Relaxed structures: Mg2Pt3Al

Films of Mg2Pt3Al with (010) faces were cut to different thicknesses. Each has the bulk's composition, and bare surfaces. Indices refer to the conventional cell of the ordered crystal (Cmmm). On the tetragonal axes of the simpler crystal in which Mg and Al aren't told apart, (010) is of the type {110}. The in-plane lattice was held at the bulk's, and all atoms relaxed.

The (010) surface of Mg2Pt3Al (Cmmm), 6.2 Å film, relaxed in r2SCAN:
12
Lattice="4.1288 0.0004 0 -0.0007 7.0681 0 0 0 17.1736" pbc="T T F"
Mg 0 0 6.352
Al 0 3.534 6.455
Pt 2.064 2.001 6.575
Pt 2.064 5.067 6.575
Mg 2.064 0 8.587
Pt 0 1.772 8.587
Mg 2.064 3.534 8.587
Pt -0.001 5.296 8.587
Pt 2.064 2.001 10.599
Pt 2.064 5.067 10.599
Al 0 3.534 10.718
Mg 0 0 10.822

The (010) surface of Mg2Pt3Al (Cmmm), 6.2 Å film, relaxed in PBEsol:
12
Lattice="4.1103 0.0004 0 -0.0007 7.0785 0 0 0 17.1736" pbc="T T F"
Mg 0 0 6.35
Al 0 3.539 6.457
Pt 2.055 2 6.589
Pt 2.055 5.079 6.589
Mg 2.055 0 8.587
Pt 0 1.775 8.587
Mg 2.055 3.539 8.587
Pt -0.001 5.304 8.587
Pt 2.055 2 10.584
Pt 2.055 5.079 10.584
Al 0 3.539 10.716
Mg 0 0 10.824

The (010) surface of Mg2Pt3Al (Cmmm), 12.3 Å film, relaxed in r2SCAN:
24
Lattice="4.1288 0.0004 0 -0.0007 7.0681 0 0 0 23.344" pbc="T T F"
Mg 0 0 6.31
Al 0 3.534 6.348
Pt 2.064 2.036 6.554
Pt 2.064 5.032 6.554
Mg 2.064 0 8.459
Pt 0 1.814 8.585
Mg 2.064 3.534 8.606
Pt -0.001 5.254 8.585
Mg 0 0 10.626
Al 0 3.534 10.615
Pt 2.064 1.897 10.672
Pt 2.064 5.171 10.672
Mg 2.064 0 12.718
Pt 0 1.897 12.672
Al 2.064 3.534 12.729
Pt -0.001 5.171 12.672
Mg 0 3.534 14.738
Pt 2.064 1.815 14.759
Pt 2.064 5.254 14.759
Mg 0 0 14.885
Pt 0 2.036 16.79
Pt 0 5.032 16.79
Mg 2.064 0 17.034
Al 2.064 3.534 16.996

The (010) surface of Mg2Pt3Al (Cmmm), 12.3 Å film, relaxed in PBEsol:
24
Lattice="4.1103 0.0004 0 -0.0007 7.0785 0 0 0 23.344" pbc="T T F"
Mg 0 0 6.318
Al 0 3.539 6.371
Pt 2.055 2.035 6.583
Pt 2.055 5.044 6.583
Mg 2.055 0 8.474
Pt 0 1.818 8.599
Mg 2.055 3.539 8.624
Pt -0.001 5.26 8.599
Mg 0 0 10.629
Al 0 3.539 10.617
Pt 2.055 1.898 10.677
Pt 2.055 5.181 10.677
Mg 2.055 0 12.715
Pt 0 1.898 12.667
Al 2.055 3.539 12.727
Pt -0.001 5.181 12.667
Pt 2.055 1.819 14.745
Mg 0 3.539 14.72
Pt 2.055 5.26 14.745
Mg 0 0 14.87
Pt 0 2.035 16.761
Pt -0.001 5.044 16.761
Mg 2.055 0 17.026
Al 2.055 3.539 16.973

The (010) surface of Mg2Pt3Al (Cmmm), 18.5 Å film, relaxed in r2SCAN:
36
Lattice="4.1288 0.0004 0 -0.0007 7.0681 0 0 0 29.5143" pbc="T T F"
Mg 0 0 6.277
Al 0 3.534 6.329
Pt 2.064 2.036 6.538
Pt 2.064 5.032 6.538
Mg 2.064 0 8.436
Pt 0 1.813 8.569
Mg 2.064 3.534 8.587
Pt -0.001 5.255 8.569
Mg 0 0 10.604
Al 0 3.534 10.585
Pt 2.064 1.901 10.667
Pt 2.064 5.167 10.667
Mg 2.064 0 12.682
Pt 0 1.904 12.671
Al 2.064 3.534 12.698
Pt -0.001 5.164 12.671
Mg 0 0 14.757
Pt 2.064 1.853 14.757
Mg 0 3.534 14.757
Pt 2.064 5.215 14.757
Mg 2.064 0 16.832
Pt 0 1.904 16.843
Al 2.064 3.534 16.816
Pt -0.001 5.164 16.843
Pt 2.064 1.901 18.847
Pt 2.064 5.167 18.847
Mg 0 0 18.91
Al 0 3.534 18.929
Pt 0 1.813 20.945
Mg 2.064 3.534 20.927
Pt -0.001 5.255 20.945
Mg 2.064 0 21.079
Pt 2.064 2.036 22.976
Pt 2.064 5.032 22.976
Mg 0 0 23.238
Al 0 3.534 23.185

The (010) surface of Mg2Pt3Al (Cmmm), 18.5 Å film, relaxed in PBEsol:
36
Lattice="4.1103 0.0004 0 -0.0007 7.0785 0 0 0 29.5143" pbc="T T F"
Mg 0 0 6.303
Al 0 3.539 6.369
Pt 2.055 2.034 6.582
Pt 2.055 5.045 6.582
Mg 2.055 0 8.469
Pt 0 1.818 8.597
Mg 2.055 3.539 8.62
Pt -0.001 5.261 8.597
Mg 0 0 10.625
Al 0 3.539 10.602
Pt 2.055 1.902 10.686
Pt 2.055 5.177 10.686
Mg 2.055 0 12.692
Pt 0 1.907 12.679
Al 2.055 3.539 12.713
Pt -0.001 5.171 12.679
Mg 0 0 14.757
Pt 2.055 1.855 14.757
Mg 0 3.539 14.757
Pt 2.055 5.224 14.757
Mg 2.055 0 16.822
Pt 0 1.907 16.835
Al 2.055 3.539 16.801
Pt -0.001 5.171 16.835
Pt 2.055 1.902 18.828
Pt 2.055 5.177 18.828
Mg 0 0 18.89
Al 0 3.539 18.913
Pt 0 1.818 20.917
Mg 2.055 3.539 20.894
Pt -0.001 5.261 20.917
Mg 2.055 0 21.046
Pt 2.055 2.034 22.933
Pt 2.055 5.045 22.933
Al 0 3.539 23.145
Mg 0 0 23.212
